Ba4In2O (I41/amd)

The starting structure is a calculated one, made by putting other elements into a structure from the Materials Project or the Crystallography Open Database and relaxing it with the learned potential PET-OMat.

Method
Structure relaxed by r2SCAN in our DFT code. Also run on that structure: the hybrid HSE06 (our DFT code). Relaxed separately: PBEsol (our DFT code) and the machine-learned potential SevenNet-0.

Computing times, on virtual CPUs of a shared Intel Xeon server
Method | k-points | One run
r2SCAN (our DFT code) | 6×6×6 | 3.5 min on 4 CPUs
r2SCAN (VASP) | 6×6×6 | not given
PBEsol (our DFT code) | 6×6×6 | 1.7 min on 2 CPUs
r2SCAN (our DFT code, second run) | 6×6×6 | 2.8 min on 1 CPU
HSE06 (our DFT code) | 6×6×6 | 3.1 min on 16 CPUs
HISS (our DFT code) | 6×6×6 | 2.2 min on 16 CPUs
SevenNet-0 | n/a | under 1 s on 1 CPU
One run is the wall time to compute the 14-atom cell from scratch, at fixed geometry with those k-points, plus any analysis of its bands, orbitals and charges, which differs between methods.

HSE06 tends to make a metal's bands too wide and its moments too large, so a GGA is often nearer to measurement. The density of states is a broadened average over interpolated bands, and can be 20% or more from the value at the Fermi level itself.

Structure
The crystal is tetragonal (I41/amd). Its primitive cell in POSCAR format:
Ba4In2O
1.0
-5.5145 0 0
0 -5.5145 0
-2.7573 -2.7573 15.3928
O In Ba
2 4 8
Direct
0.25 0.75 0.5
0.5 0.5 0
0.0878 0.0878 0.8243
0.6622 0.1622 0.6757
0.8378 0.3378 0.3243
0.9122 0.9122 0.1757
0.2441 0.2441 0.5118
0.5059 0.0059 0.9882
0.9941 0.4941 0.0118
0.7559 0.7559 0.4882
0.587 0.587 0.8261
0.163 0.663 0.6739
0.337 0.837 0.3261
0.413 0.413 0.1739

Stability
At 0 K, PBEsol finds no imaginary vibration at the zone centre.

Properties
Property | Method and value
Formation energy (eV/atom) | r2SCAN gives −1.156, PBEsol gives −1.047, SevenNet-0 gives −1.032
Volume per atom (Å³) | r2SCAN gives 33.44, PBEsol gives 31.77, SevenNet-0 gives 35.29
Bulk modulus (GPa) | SevenNet-0 gives 33
Density of states within 0.4 eV of E_F (states/eV per atom) | r2SCAN gives 0.27, HSE06 gives 0.17, PBEsol gives 0.39
Highest phonon at Γ (cm⁻¹) | PBEsol gives 260, SevenNet-0 gives 207

It has no band gap in r2SCAN, and the states at the Fermi level are mainly In p and Ba d. It has none in HSE06 or HISS either.